Relaxed structures: Ga3AlO6

In Ga3AlO6, a fraction x of the Ga atoms was replaced by In. Every composition used one cell of 10 atoms with 3 of these sites, and the atoms and the lattice relaxed.

InGa2AlO6 (Cm), relaxed in PBEsol (VASP):
{"group": "Cm", "cell": {"a": 12.531, "b": 3.11, "c": 5.904, "beta": 102.88}, "sites": [["Al", "2a", 0.4134, 0.5, 0.2089], ["Ga", "2a", 0.0969, 0, 0.7997], ["Ga", "2a", 0.1523, 0.5, 0.3087], ["In", "2a", 0.3445, 0, 0.6816], ["O", "2a", 0.0171, 0.5, 0.7509], ["O", "2a", 0.1576, 0, 0.1131], ["O", "2a", 0.1669, 0, 0.5507], ["O", "2a", 0.3249, 0.5, 0.4123], ["O", "2a", 0.3377, 0.5, 0.919], ["O", "2a", 0.4887, 0, 0.255]]}

In2GaAlO6 (Cm), relaxed in PBEsol (VASP):
{"group": "Cm", "cell": {"a": 12.928, "b": 3.202, "c": 5.972, "beta": 101.43}, "sites": [["Al", "2a", 0.4104, 0.5, 0.2086], ["Ga", "2a", 0.0891, 0, 0.794], ["In", "2a", 0.152, 0.5, 0.3127], ["In", "2a", 0.3463, 0, 0.6888], ["O", "2a", 0.0156, 0.5, 0.7433], ["O", "2a", 0.1597, 0, 0.0897], ["O", "2a", 0.1718, 0, 0.5701], ["O", "2a", 0.3307, 0.5, 0.4251], ["O", "2a", 0.3456, 0.5, 0.919], ["O", "2a", 0.4788, 0, 0.2486]]}

In3AlO6 (Cm), relaxed in PBEsol (VASP):
{"group": "Cm", "cell": {"a": 12.872, "b": 3.302, "c": 6.025, "beta": 96.26}, "sites": [["Al", "2a", 0.41, 0.5, 0.1906], ["In", "2a", 0.0709, 0, 0.8435], ["In", "2a", 0.1439, 0.5, 0.368], ["In", "2a", 0.3476, 0, 0.6602], ["O", "2a", 0.0145, 0.5, 0.6667], ["O", "2a", 0.1548, 0, 0.1451], ["O", "2a", 0.182, 0, 0.6043], ["O", "2a", 0.3284, 0.5, 0.4111], ["O", "2a", 0.3733, 0.5, 0.8961], ["O", "2a", 0.4746, 0, 0.2145]]}
